Crystal record: TaV2CrN4 (R3m)

TaV2CrN4 was built from TaNb2CrN4 (R3m; itself made from NbN by substitution) by replacing Nb by V.

r2SCAN: meta-GGA DFT (VASP), gave the structure
PET-OMat-S: machine-learned potential, relaxed for itself

Computing times, on virtual CPUs of a shared Intel Xeon server
Method | k-points | One run
r2SCAN (VASP) | 13×13×13 | 5.7 min on 16 CPUs
PET-OMat-S | n/a | under 1 s on 1 CPU
One run is the wall time to compute the 8-atom cell from scratch, at fixed geometry with those k-points, plus any analysis of its bands, orbitals and charges, which differs between methods.

A machine-learned potential finds that this structure, once disturbed, distorts and gains at least 18 meV per atom. r2SCAN tends to overstate a metal's moments. The density of states is a broadened average over interpolated bands, and can be 20% or more from the value at the Fermi level itself. The spins were started parallel, and another order may lie lower.

The crystal is trigonal (R3m). Its primitive cell in fractional coordinates:
a, b, c = 3.009, 3.009, 9.875 Å; α, β, γ = 90°, 98.76°, 120°
N 0.9957 0.9979 0.9936
N 0.4996 0.2498 0.7493
N 0.0025 0.5012 0.5037
N 0.507 0.7535 0.2606
Cr 0.2443 0.6222 0.8665
V 0.7459 0.8729 0.6188
V 0.2521 0.126 0.3781
Ta 0.7529 0.3765 0.1294

Property | r2SCAN | PET-OMat-S
Formation energy (eV/atom) | −1.035 | −0.862
Spin moment per atom (μB) | 0.70 | n/a
Volume per atom (Å³) | 9.53 | 9.32
Bulk modulus (GPa) | n/a | 260
Density of states at E_F (states/eV per atom) | 0.59 | n/a

It has no band gap in r2SCAN, and the states at the Fermi level are mainly V d. PBEsol+DMFT in the program w2dynamics has no result, as it moved more charge than its fixed density allows.

At 0 K, PET-OMat-S finds it unstable, with imaginary vibration in a supercell of 32 atoms (down to 104i cm⁻¹).